Relaxed structures: NbReGe4

Films of NbReGe4 with (100) faces were cut to different thicknesses. Each has the bulk's composition, and bare surfaces. Indices refer to the conventional cell of the ordered crystal (C2/m). On the tetragonal axes of the simpler crystal in which Nb and Re aren't told apart, (100) is of the type {001}. The in-plane lattice was held at the bulk's, and all atoms relaxed.

The (100) surface of NbReGe4 (C2/m), 4.1 Å film, relaxed in PBEsol (GPAW):
6
Lattice="6.6638 0 0 0 3.2975 0 0 0 15.7119" pbc="T T F"
Ge 0.118 0 6.534
Ge 3.212 0 6.534
Re 1.665 1.649 7.856
Nb 4.997 1.649 7.856
Ge 0.118 0 9.178
Ge 3.212 0 9.178

The (100) surface of NbReGe4 (C2/m), 8.3 Å film, relaxed in PBEsol (GPAW):
12
Lattice="6.6638 0 0 0 3.2975 0 0 0 19.8449" pbc="T T F"
Ge 3.021 0 6.43
Ge 0.268 0 6.455
Nb 5.006 1.649 7.762
Re 1.66 1.649 8.057
Ge 3.354 0 9.154
Ge 6.634 0 9.188
Ge 1.641 1.649 10.691
Ge 5.024 1.649 10.657
Re 3.334 0 11.788
Nb 6.652 0 12.083
Ge 1.973 1.649 13.414
Ge 4.726 1.649 13.39

The (100) surface of NbReGe4 (C2/m), 12.4 Å film, relaxed in PBEsol (GPAW):
18
Lattice="6.6638 0 0 0 3.2975 0 0 0 23.9779" pbc="T T F"
Ge 2.948 0 6.324
Ge 0.314 0 6.413
Nb 4.988 1.649 7.727
Re 1.67 1.649 8.081
Ge 3.355 0 9.121
Ge 6.636 0 9.163
Ge 4.966 1.649 10.608
Ge 1.696 1.649 10.664
Re 3.33 0 11.989
Nb 6.662 0 11.989
Ge 4.963 1.649 13.314
Ge 1.693 1.649 13.37
Ge 0.023 0 14.815
Ge 3.304 0 14.857
Re 4.989 1.649 15.897
Nb 1.671 1.649 16.251
Ge 6.346 0 17.565
Ge 3.711 0 17.654

The (100) surface of NbReGe4 (C2/m), 16.5 Å film, relaxed in PBEsol (GPAW):
24
Lattice="6.6638 0 0 0 3.2975 0 0 0 28.1109" pbc="T T F"
Ge 2.949 0 6.325
Ge 0.32 0 6.41
Nb 4.992 1.649 7.745
Re 1.676 1.649 8.078
Ge 3.359 0 9.121
Ge 6.644 0 9.16
Ge 4.979 1.649 10.601
Ge 1.7 1.649 10.663
Re 3.348 0 11.994
Nb 6.652 0 11.992
Ge 1.695 1.649 13.341
Ge 4.986 1.649 13.327
Ge 3.338 0 14.784
Ge 6.629 0 14.77
Nb 1.672 1.649 16.118
Re 4.976 1.649 16.117
Ge 6.624 0 17.447
Ge 3.346 0 17.51
Ge 1.68 1.649 18.951
Ge 4.966 1.649 18.99
Re 6.648 0 20.032
Nb 3.332 0 20.366
Ge 1.34 1.649 21.701
Ge 5.375 1.649 21.786
